Relaxed structures: KAuBr3

Films of KAuBr3 with (100) faces were cut to different thicknesses. Each has the bulk's composition, and bare surfaces. Indices refer to the conventional cell of the ordered crystal (C2/m). The in-plane lattice was held at the bulk's, and all atoms relaxed.

KAuBr3 (C2/m), relaxed in PBEsol:
{"group": "C2/m", "cell": {"a": 12.091, "b": 7.225, "c": 8.054, "beta": 117.01}, "sites": [["Au", "2a", 0, 0, 0], ["Au", "2d", 0, 0.5, 0.5], ["Br", "4i", 0.2245, 0, 0.1305], ["Br", "8j", 0.0444, 0.2588, 0.3199], ["K", "4i", 0.2178, 0, 0.7175]]}

The (100) surface of KAuBr3 (C2/m), 5.4 Å film, relaxed in r2SCAN:
10
Lattice="8.3626 0 0 0 7.2735 0 0 0 17.8359" pbc="T T F"
Br 2.582 3.637 6.499
K 7.798 3.637 7.008
Br 5.366 1.722 8.303
Br 5.366 5.551 8.303
Au 7.028 0 8.918
Au 2.847 3.637 8.918
Br 0.329 1.722 9.533
Br 0.329 5.551 9.533
K 6.259 3.637 10.828
Br 3.112 3.637 11.337

The (100) surface of KAuBr3 (C2/m), 5.4 Å film, relaxed in PBEsol:
10
Lattice="8.0543 0 0 0 7.225 0 0 0 17.8359" pbc="T T F"
Br 2.495 3.613 6.503
K 7.409 3.613 7.008
Br 5.074 1.721 8.408
Br 5.074 5.504 8.408
Au 6.769 0 8.918
Au 2.742 3.613 8.918
Br 0.411 1.721 9.428
Br 0.411 5.504 9.428
K 6.129 3.613 10.828
Br 2.99 3.613 11.332

The (100) surface of KAuBr3 (C2/m), 10.8 Å film, relaxed in r2SCAN:
20
Lattice="8.3626 0 0 0 7.2735 0 0 0 23.2209" pbc="T T F"
Br 2.381 3.637 6.315
K 7.576 3.637 7.055
Br 5.222 1.736 8.491
Br 5.222 5.537 8.491
Au 2.756 3.637 8.708
Au 6.905 0 9.01
Br 0.243 1.733 9.515
Br 0.243 5.54 9.515
Br 3.007 3.637 11.138
K 6.29 3.637 11.408
K 2.251 0 11.813
Br 5.534 0 12.083
Br 8.298 1.903 13.706
Br 8.298 5.37 13.706
Au 1.637 3.637 14.211
Au 5.786 0 14.513
Br 3.319 1.9 14.729
Br 3.319 5.373 14.729
K 0.965 0 16.166
Br 6.16 0 16.906

The (100) surface of KAuBr3 (C2/m), 10.8 Å film, relaxed in PBEsol:
20
Lattice="8.0543 0 0 0 7.225 0 0 0 23.2209" pbc="T T F"
Br 2.284 3.613 6.355
K 7.185 3.613 7.079
Br 4.916 1.736 8.563
Br 4.916 5.489 8.563
Au 2.613 3.613 8.75
Au 6.617 0 9.012
Br 0.28 1.73 9.449
Br 0.28 5.495 9.449
Br 2.841 3.613 11.177
K 6.1 3.613 11.388
K 2.126 0 11.832
Br 5.386 0 12.044
Br 7.947 1.882 13.772
Br 7.947 5.343 13.772
Au 1.61 3.613 14.209
Au 5.614 0 14.47
Br 3.31 1.877 14.658
Br 3.31 5.348 14.658
K 1.042 0 16.142
Br 5.942 0 16.865

The (100) surface of KAuBr3 (C2/m), 16.2 Å film, relaxed in r2SCAN:
30
Lattice="8.3626 0 0 0 7.2735 0 0 0 28.6059" pbc="T T F"
Br 2.398 3.637 6.332
K 7.596 3.637 7.012
Br 5.222 1.738 8.386
Br 5.222 5.535 8.386
Au 2.743 3.637 8.732
Au 6.891 0 8.943
Br 0.219 1.731 9.496
Br 0.219 5.542 9.496
Br 2.969 3.637 11.165
K 6.264 3.637 11.323
K 2.093 0 11.906
Br 5.408 0 11.894
Br 8.178 1.896 13.82
Br 8.178 5.378 13.82
Au 5.694 0 14.303
Au 1.513 3.637 14.303
Br 3.21 1.896 14.786
Br 3.21 5.378 14.786
K 0.933 0 16.7
Br 5.98 0 16.712
K 5.125 3.637 17.283
Br 0.057 3.637 17.44
Br 2.806 1.731 19.11
Br 2.806 5.542 19.11
Au 4.497 0 19.663
Au 0.283 3.637 19.874
Br 6.166 1.738 20.22
Br 6.166 5.535 20.22
K 3.793 3.637 21.594
Br 0.627 3.637 22.274

The (100) surface of KAuBr3 (C2/m), 16.2 Å film, relaxed in PBEsol:
30
Lattice="8.0543 0 0 0 7.225 0 0 0 28.6059" pbc="T T F"
Br 2.291 3.613 6.389
K 7.188 3.613 7.048
Br 4.906 1.738 8.49
Br 4.906 5.487 8.49
Au 2.594 3.613 8.79
Au 6.597 0 8.965
Br 0.257 1.727 9.433
Br 0.257 5.498 9.433
Br 2.796 3.613 11.219
K 6.067 3.613 11.327
K 1.964 0 11.924
Br 5.248 0 11.893
Br 7.804 1.871 13.867
Br 7.804 5.354 13.867
Au 5.484 0 14.303
Au 1.457 3.613 14.303
Br 3.164 1.871 14.738
Br 3.164 5.354 14.738
K 0.95 0 16.681
Br 5.721 0 16.713
K 4.901 3.613 17.279
Br 0.118 3.613 17.387
Br 2.657 1.727 19.173
Br 2.657 5.498 19.173
Au 4.371 0 19.641
Au 0.32 3.613 19.816
Br 6.063 1.738 20.116
Br 6.063 5.487 20.116
K 3.78 3.613 21.558
Br 0.623 3.613 22.217

The (100) surface of KAuBr3 (C2/m), 21.5 Å film, relaxed in r2SCAN:
40
Lattice="8.3626 0 0 0 7.2735 0 0 0 33.991" pbc="T T F"
Br 2.403 3.637 6.315
K 7.592 3.637 6.993
Br 5.228 1.738 8.39
Br 5.228 5.535 8.39
Au 2.754 3.637 8.713
Au 6.902 0 8.931
Br 0.235 1.731 9.464
Br 0.235 5.542 9.464
Br 2.988 3.637 11.147
K 6.282 3.637 11.304
K 2.13 0 11.857
Br 5.438 0 11.917
Br 8.203 1.89 13.733
Br 8.203 5.383 13.733
Au 5.687 0 14.333
Au 1.521 3.637 14.254
Br 3.207 1.898 14.779
Br 3.207 5.376 14.779
K 0.898 0 16.629
Br 5.934 0 16.746
Br 8.302 3.637 17.245
K 4.975 3.637 17.362
Br 2.666 1.739 19.212
Br 2.666 5.534 19.212
Au 4.352 0 19.737
Au 0.186 3.637 19.658
Br 6.032 1.746 20.258
Br 6.032 5.527 20.258
Br 0.435 3.637 22.074
K 3.743 3.637 22.134
K 7.953 0 22.687
Br 2.885 0 22.844
Br 5.638 1.905 24.527
Br 5.638 5.368 24.527
Au 7.334 3.637 25.06
Au 3.119 0 25.277
Br 0.645 1.899 25.601
Br 0.645 5.375 25.601
K 6.643 0 26.998
Br 3.47 0 27.676

The (100) surface of KAuBr3 (C2/m), 21.5 Å film, relaxed in PBEsol:
40
Lattice="8.0543 0 0 0 7.225 0 0 0 33.991" pbc="T T F"
Br 2.325 3.613 6.389
K 7.22 3.613 7.049
Br 4.937 1.738 8.5
Br 4.937 5.487 8.5
Au 2.626 3.613 8.789
Au 6.629 0 8.972
Br 0.289 1.727 9.432
Br 0.289 5.498 9.432
Br 2.824 3.613 11.218
K 6.091 3.613 11.317
K 1.992 0 11.913
Br 5.268 0 11.926
Br 7.812 1.866 13.815
Br 7.812 5.359 13.815
Au 5.474 0 14.342
Au 1.453 3.613 14.278
Br 3.153 1.873 14.743
Br 3.153 5.352 14.743
K 0.908 0 16.636
Br 5.668 0 16.757
Br 8.042 3.613 17.234
K 4.749 3.613 17.354
Br 2.503 1.739 19.248
Br 2.503 5.486 19.248
Au 0.183 3.613 19.649
Au 4.204 0 19.713
Br 5.899 1.746 20.176
Br 5.899 5.479 20.176
Br 0.388 3.613 22.065
K 3.664 3.613 22.078
K 7.619 0 22.674
Br 2.832 0 22.773
Br 5.367 1.885 24.559
Br 5.367 5.34 24.559
Au 7.082 3.613 25.019
Au 3.031 0 25.202
Br 0.72 1.874 25.491
Br 0.72 5.351 25.491
K 6.49 0 26.942
Br 3.331 0 27.602
